Relaxed structures: Ni2Al5

One point defect at a time was put into Ni2Al5: Al vacancy (next to 8 Al and 3 Ni); Ni vacancy (9-fold site); C interstitial. The perfect cell has 28 atoms. Its lattice was held, and the atoms relaxed.

A neutral Al vacancy (next to 8 Al and 3 Ni) in Ni2Al5 (P63/mmc), 28-atom cell, relaxed in PBE (VASP):
{"group": "Amm2", "cell": {"a": 7.478, "b": 7.85, "c": 13.597}, "sites": [["Al", "2b", 0.5, 0, 0.4727], ["Al", "4c", 0.1948, 0, 0.192], ["Al", "4c", 0.2553, 0, 0.9983], ["Al", "4c", 0.3066, 0, 0.8055], ["Al", "4d", 0, 0.2059, 0.7328], ["Al", "4e", 0.5, 0.2056, 0.2643], ["Al", "8f", 0.1863, 0.1965, 0.4088], ["Al", "8f", 0.3021, 0.2055, 0.5987], ["Ni", "2a", 0, 0, 0.3255], ["Ni", "2a", 0, 0, 0.8709], ["Ni", "2b", 0.5, 0, 0.1291], ["Ni", "2b", 0.5, 0, 0.6662], ["Ni", "4d", 0, 0.1766, 0.0622], ["Ni", "4e", 0.5, 0.1947, 0.9328]]}

A neutral Ni vacancy (9-fold site) in Ni2Al5 (P63/mmc), 28-atom cell, relaxed in PBE (VASP):
{"group": "P-6m2", "cell": {"a": 7.85, "c": 7.478}, "sites": [["Al", "2i", "2/3", "1/3", 0.2529], ["Al", "3j", 0.198, 0.3959, 0], ["Al", "3k", 0.1288, 0.2576, 0.5], ["Al", "6n", 0.0768, 0.5384, 0.311], ["Al", "6n", 0.2838, 0.1419, 0.188], ["Ni", "1a", 0, 0, 0], ["Ni", "3j", 0.5374, 0.0747, 0], ["Ni", "3k", 0.4064, 0.2032, 0.5]]}

A neutral C interstitial in Ni2Al5 (P63/mmc), 28-atom cell, relaxed in PBE (VASP):
{"group": "C2/m", "cell": {"a": 13.597, "b": 7.85, "c": 7.478, "beta": 90.0}, "sites": [["Al", "2a", 0, 0, 0], ["Al", "2c", 0, 0, 0.5], ["Al", "4i", 0.0354, 0.5, 0.7386], ["Al", "4i", 0.1947, 0, 0.5519], ["Al", "4i", 0.1953, 0, 0.9429], ["Al", "8j", 0.0964, 0.29, 0.4369], ["Al", "8j", 0.0975, 0.2963, 0.0522], ["Al", "8j", 0.2355, 0.2958, 0.7516], ["C", "2b", 0, 0.5, 0], ["Ni", "4i", 0.1278, 0, 0.2465], ["Ni", "4i", 0.1705, 0.5, 0.2554], ["Ni", "8j", 0.0685, 0.1818, 0.7419]]}
